IrCo2Pt3 (P-3m1)

The starting structure is that of CoPt (R-3m), with 1/3 of the Co replaced by Ir in one ordered arrangement.

How was it computed?
Structure relaxed by PBEsol in the program VASP. Relaxed separately: the machine-learned potential MACE-MPA-0 and r2SCAN (VASP).

Computing times, on virtual CPUs of a shared server
Method | k-points | One run
PBEsol (VASP) | 16×16×3 | 2.9 min on 2 CPUs
r2SCAN (VASP) | 16×16×3 | 6.1 min on 16 CPUs
MACE-MPA-0 | n/a | under 1 s on 1 CPU
One run is the wall time to compute the 6-atom cell from scratch, at fixed geometry with those k-points, plus any analysis of its bands, orbitals and charges, which differs between methods.

The density of states is a broadened average over interpolated bands, and can be 20% or more from the value at the Fermi level itself. Bulk IrCo2Pt3 was computed with parallel spins. At its relaxed geometry under PBEsol, the lower of two antiparallel starts ends within 15 meV per magnetic atom, so the true order is left open.

Where are the atoms?
{"space_group": "P-3m1 (No. 164)", "abc_angstrom": [2.695, 2.695, 12.941], "angles": [90, 90, 120], "sites": [["Co", "2d", 0.6667, 0.3333, 0.3367], ["Ir", "1a", 0, 0, 0], ["Pt", "1b", 0, 0, 0.5], ["Pt", "2d", 0.3333, 0.6667, 0.1769]]}

What is known of its stability?
At 0 K, MACE-MPA-0 finds no imaginary vibration at the zone centre. In PBEsol it is unstable against its elements.

What does the calculation predict?
Property | Method and value
Formation energy (eV/atom) | PBEsol gives 0.025, MACE-MPA-0 gives 0.012
Bulk modulus (GPa) | MACE-MPA-0 gives 264
Density of states within 0.4 eV of E_F (states/eV per atom) | PBEsol gives 1.23, r2SCAN gives 1.02